Mg2AgO6I (R3)

This crystal was derived from Mg2AgO6I (R3) by rearranging the Mg and I atoms into a pattern of space group R3.

The geometry is from r2SCAN (VASP, 520 eV cutoff) under symmetry constraints. Single-point runs followed with the hybrid HSE06 (VASP). Values from PBEsol (VASP) follow a separate relaxation.

Computing times, on virtual CPUs of a shared AMD EPYC server
Method | k-points | One run
r2SCAN (VASP) | 7×7×7 | not given
r2SCAN (GPAW) | 7×7×7 | 93 min on 8 CPUs
PBEsol (VASP) | 7×7×7 | not given
mBJ (VASP) | 7×7×7 | not given
TASK (VASP) | 7×7×7 | not given
HSE06 (VASP) | 6×6×6 | not given
N12-SX (VASP) | 3×3×3 | not given
One run is the wall time to compute the 20-atom cell from scratch, at fixed geometry with those k-points, plus any analysis of its bands, orbitals and charges, which differs between methods. HSE06 (VASP) takes its exact exchange from every second k-point along each axis. Semilocal runs correct the energies, forces and stresses of N12-SX (VASP) for a coarse k-mesh, and a single run's time leaves them out.

Spin-orbit coupling is left out of the properties listed below, though the crystal holds I. The formation energy's elemental references include the I2 molecule.

data_Mg2AgO6I
_symmetry_space_group_name_H-M 'R3'
_symmetry_Int_Tables_number 146
_cell_length_a 5.268
_cell_length_b 5.268
_cell_length_c 28.847
_cell_angle_alpha 90
_cell_angle_beta 90
_cell_angle_gamma 120
loop_
_atom_site_label
_atom_site_fract_x
_atom_site_fract_y
_atom_site_fract_z
O1 0.2843 0.3041 0.0686
O2 0.3099 0.304 0.2331
O3 0.3322 0.0762 0.1419
O4 0.0669 0.3038 0.3091
Mg1 0 0 0.6066
I1 0 0 0.1067
Mg2 0 0 0.8633
Mg3 0 0 0.3673
Ag1 0 0 0.9925
Ag2 0 0 0.4997
Mg4 0 0 0.7611
I2 0 0 0.2672

At 0 K, the machine-learned potential SevenNet-0 finds no imaginary vibration in a supercell of 80 atoms. In r2SCAN another ordering, of space group R3, lies 13 meV/atom lower.

Property | r2SCAN | HSE06 | PBEsol
Band gap (eV) | 0.64 | 1.86 | 0.00
Formation energy (eV/atom) | −1.479 | n/a | −1.386
Volume per atom (Å³) | 11.55 | n/a | 11.59
Harmonic-mean electron mass (m_e) | 0.356 | n/a | n/a

In r2SCAN the gap is indirect; the valence edge is mainly Ag d and O p; the conduction edge is mainly O p, I s and O s. In GPAW, r2SCAN gives a formation energy of −1.287 eV/atom.